Relaxed structures: Ta5Cr

In Ta5Cr, every Ta atom was replaced by Ti, V or Nb. Each began in the structure of Ta5Cr, and the atoms and the lattice relaxed within its symmetry.

Ti5Cr (P4/mmm), relaxed in PBEsol:
{"group": "P4/mmm", "cell": {"a": 3.001, "c": 10.411}, "sites": [["Cr", "1d", 0.5, 0.5, 0.5], ["Ti", "1a", 0, 0, 0], ["Ti", "2g", 0, 0, 0.3631], ["Ti", "2h", 0.5, 0.5, 0.1801]]}

Ti5Cr (P4/mmm), relaxed in r2SCAN+rVV10:
{"group": "P4/mmm", "cell": {"a": 3.03, "c": 10.495}, "sites": [["Cr", "1d", 0.5, 0.5, 0.5], ["Ti", "1a", 0, 0, 0], ["Ti", "2g", 0, 0, 0.3644], ["Ti", "2h", 0.5, 0.5, 0.1798]]}

Ti5Cr (P4/mmm), relaxed in HSE06:
{"group": "P4/mmm", "cell": {"a": 3.015, "c": 10.758}, "sites": [["Cr", "1d", 0.5, 0.5, 0.5], ["Ti", "1a", 0, 0, 0], ["Ti", "2g", 0, 0, 0.371], ["Ti", "2h", 0.5, 0.5, 0.1779]]}

V5Cr (P4/mmm), relaxed in PBEsol:
{"group": "P4/mmm", "cell": {"a": 2.923, "c": 8.847}, "sites": [["Cr", "1d", 0.5, 0.5, 0.5], ["V", "1a", 0, 0, 0], ["V", "2g", 0, 0, 0.3407], ["V", "2h", 0.5, 0.5, 0.1673]]}

V5Cr (P4/mmm), relaxed in r2SCAN+rVV10:
{"group": "P4/mmm", "cell": {"a": 2.939, "c": 8.888}, "sites": [["Cr", "1d", 0.5, 0.5, 0.5], ["V", "1a", 0, 0, 0], ["V", "2g", 0, 0, 0.3417], ["V", "2h", 0.5, 0.5, 0.167]]}

V5Cr (P4/mmm), relaxed in HSE06:
{"group": "P4/mmm", "cell": {"a": 2.905, "c": 9.03}, "sites": [["Cr", "1d", 0.5, 0.5, 0.5], ["V", "1a", 0, 0, 0], ["V", "2g", 0, 0, 0.3446], ["V", "2h", 0.5, 0.5, 0.1643]]}

Nb5Cr (P4/mmm), relaxed in r2SCAN+rVV10:
{"group": "P4/mmm", "cell": {"a": 3.206, "c": 9.795}, "sites": [["Cr", "1d", 0.5, 0.5, 0.5], ["Nb", "1a", 0, 0, 0], ["Nb", "2g", 0, 0, 0.3477], ["Nb", "2h", 0.5, 0.5, 0.1702]]}

Nb5Cr (P4/mmm), relaxed in HSE06:
{"group": "P4/mmm", "cell": {"a": 3.2, "c": 9.784}, "sites": [["Cr", "1d", 0.5, 0.5, 0.5], ["Nb", "1a", 0, 0, 0], ["Nb", "2g", 0, 0, 0.3491], ["Nb", "2h", 0.5, 0.5, 0.1692]]}

V5Cr (P4/mmm), held on the lattice of Ta5Cr, spin-polarized, relaxed in r2SCAN (doubtful):
{"group": "P4/mmm", "cell": {"a": 3.208, "c": 9.879}, "sites": [["Cr", "1d", 0.5, 0.5, 0.5], ["V", "1a", 0, 0, 0], ["V", "2g", 0, 0, 0.3157], ["V", "2h", 0.5, 0.5, 0.1637]]}

V5Cr (P4/mmm), held on the lattice of Ta5Cr, spin-polarized, relaxed in PBEsol (doubtful):
{"group": "P4/mmm", "cell": {"a": 3.186, "c": 9.807}, "sites": [["Cr", "1d", 0.5, 0.5, 0.5], ["V", "1a", 0, 0, 0], ["V", "2g", 0, 0, 0.3434], ["V", "2h", 0.5, 0.5, 0.1648]]}

V5Cr (P4/mmm), held on the lattice of Ta5Cr, spin-polarized, relaxed in r2SCAN+rVV10 (doubtful):
{"group": "P4/mmm", "cell": {"a": 3.199, "c": 9.851}, "sites": [["Cr", "1d", 0.5, 0.5, 0.5], ["V", "1a", 0, 0, 0], ["V", "2g", 0, 0, 0.3172], ["V", "2h", 0.5, 0.5, 0.1641]]}
